Monoclinic ZnSnSSe from first principles

ZnSnSSe was modelled from PbSnSSe (P2/m; itself made from PbS by substitution) by replacing Pb by Zn.

r2SCAN: meta-GGA DFT (our DFT code), gave the structure
PBEsol: plane-wave DFT (our DFT code), relaxed for itself
PET-OMAD-S: machine-learned potential, relaxed for itself

Computing times, on virtual CPUs of a shared AMD EPYC server
Method | k-points | One run
r2SCAN (our DFT code) | 4×6×4 | 51 s on 1 CPU
PBEsol (our DFT code) | 4×6×4 | 28 s on 1 CPU
r2SCAN-L (VASP) | 4×6×4 | not given
HSE06 (our DFT code) | 3×4×3 | 58 s on 1 CPU
PET-OMAD-S | n/a | under 1 s on 1 CPU
One run is the wall time to compute the 8-atom cell from scratch, at fixed geometry with those k-points, plus any analysis of its bands, orbitals and charges, which differs between methods. Semilocal runs correct the energies, forces and stresses of HSE06 (our DFT code) for a coarse k-mesh, and a single run's time leaves them out.

A machine-learned potential finds that this structure, once disturbed, distorts and gains at least 132 meV per atom. The formation energy's elemental references include the S8 molecule.

data_ZnSnSSe
_symmetry_space_group_name_H-M 'P2/m'
_symmetry_Int_Tables_number 10
_cell_length_a 6.784
_cell_length_b 3.93
_cell_length_c 6.841
_cell_angle_alpha 90
_cell_angle_beta 109.06
_cell_angle_gamma 90
loop_
_atom_site_label
_atom_site_fract_x
_atom_site_fract_y
_atom_site_fract_z
S1 0.239 0.5 0.2222
Se1 0.7396 0 0.2089
Sn1 0 0.5 0.5
Sn2 0.5 0 0.5
Zn1 0 0 0
Zn2 0.5 0.5 0

At 0 K, r2SCAN finds it unstable, with imaginary vibration at the zone centre (down to 103i cm⁻¹).

Property | Method and value
Formation energy (eV/atom) | r2SCAN gives −0.449, PBEsol gives −0.421, PET-OMAD-S gives −0.434
Volume per atom (Å³) | r2SCAN gives 21.55, PBEsol gives 20.88, PET-OMAD-S gives 20.80
Bulk modulus (GPa) | PBEsol gives 70, PET-OMAD-S gives 66
Shear modulus (GPa) | PBEsol gives 24, PET-OMAD-S gives 21
Debye temperature from elasticity (K) | PBEsol gives 247, PET-OMAD-S gives 232

It has no band gap in r2SCAN. It has none in HSE06 either. LAK in the program VASP has no result, as its relaxation didn't settle in 14 steps.